Relaxed structures: Li2Sb2Se3S

One point defect at a time was put into Li2Sb2Se3S: Li-on-S antisite; N interstitial. The perfect cell has 32 atoms. Its lattice was held, and the atoms relaxed.

Li2Sb2Se3S (P1), relaxed in PBEsol (VASP):
32
Lattice="0.0212 -7.8766 0.0044 7.8568 3.906 5.6457 -7.868 -3.9271 5.6661" pbc="T T T"
Li -0.951 -6.877 1.226
Sb -0.961 -2.938 1.441
Se 0.976 -1.001 1.427
Se 1.001 -4.924 1.464
S -4.989 -6.969 4.247
S -1.063 -3.042 4.24
S 2.863 0.886 4.234
Li -2.945 -8.869 4.271
Se -1.004 -6.931 4.303
Li 0.981 -4.942 4.265
Sb -2.842 -4.822 4.282
Sb 5.03 -4.844 4.274
Se -4.951 -2.982 4.305
Se 2.922 -3.004 4.297
Li 4.907 -1.014 4.259
Sb 1.083 -0.895 4.276
Li -4.893 -6.877 6.886
Li -0.967 -2.949 6.879
Li 2.959 0.978 6.873
Se -2.945 -8.877 7.091
Sb -0.956 -6.886 7.099
Se -2.941 -4.923 7.123
Se 0.981 -4.95 7.085
Se 4.932 -4.945 7.116
Sb 2.97 -2.959 7.092
Sb -4.903 -2.937 7.1
Se 0.985 -0.996 7.117
Se 4.906 -1.022 7.079
S -1.058 -6.991 9.899
Sb 1.088 -4.843 9.934
Li 0.965 -1.014 9.919
Se -1.02 -3.004 9.957

A neutral Li-on-S antisite in Li2Sb2Se3S (P1), 32-atom cell, relaxed in PBEsol (VASP):
32
Lattice="0.0212 -7.8766 0.0044 7.8568 3.906 5.6457 -7.868 -3.9271 5.6661" pbc="T T T"
Se 0.694 -0.68 1.221
Sb -1.004 -2.974 1.298
Se 1.155 -4.768 1.351
Li -1.459 -7.364 2.154
Li 0.939 -4.935 4.049
S -4.902 -7.022 4.128
Sb 5.165 -4.703 4.103
Se 2.916 -2.955 4.141
S 2.763 0.967 4.142
Li -2.923 -9.001 4.171
S -1.064 -3.056 4.192
Se -4.975 -3.007 4.2
Li 4.594 -0.684 4.236
Sb -2.771 -4.882 4.304
Sb 1.026 -0.852 4.262
Se -1.01 -6.922 4.492
Li 7.348 -2.468 5.649
Li -4.755 -6.972 6.711
Li -0.958 -2.957 6.794
Li 2.769 1.024 6.751
Sb 2.976 -3.003 6.884
Se 5.216 -1.286 6.858
Se 0.953 -4.873 6.963
Sb -5.011 -2.927 7.017
Se -2.855 -8.899 7.089
Se 4.766 -5.193 7.065
Se -2.968 -4.991 7.1
Se 1.052 -0.98 7.053
Sb -1.038 -6.937 7.625
Sb 1.157 -4.852 9.641
Se -1.029 -2.966 9.837
Li 1.261 -1.317 9.912

A neutral N interstitial in Li2Sb2Se3S (P1), 32-atom cell, relaxed in PBEsol (VASP):
33
Lattice="0.0212 -7.8766 0.0044 7.8568 3.906 5.6457 -7.868 -3.9271 5.6661" pbc="T T T"
Se 1.057 -0.995 1.247
Li -0.966 -6.898 1.251
Se 0.984 -4.975 1.345
Sb -0.778 -2.904 1.544
N -0.188 -2.826 3.669
S -4.953 -6.972 4.146
Li 1.021 -4.645 4.119
Sb 1.071 -1.118 4.083
S 3.007 1.171 4.135
Li -3.133 -8.797 4.214
Se -0.946 -6.844 4.212
Sb 4.973 -5.024 4.223
Se -4.972 -2.971 4.23
Se 3.131 -2.843 4.232
Li 5.126 -1.057 4.25
Sb -2.981 -5.03 4.305
S -1.536 -2.884 4.701
Li -4.894 -6.929 6.939
Li 2.98 0.945 6.942
Se 1.016 -4.967 6.973
Se 0.951 -1.076 6.952
Se -2.969 -8.824 7.07
Sb -0.864 -6.902 7.066
Se -2.995 -4.997 7.121
Se 4.965 -4.969 7.102
Li -0.931 -3.037 7.137
Sb 3.068 -2.972 7.125
Sb -4.809 -2.915 7.142
Se 4.931 -0.994 7.118
S -0.91 -6.879 9.775
Sb 0.989 -5.017 9.835
Li 0.958 -1.018 9.785
Se -0.959 -2.956 9.853
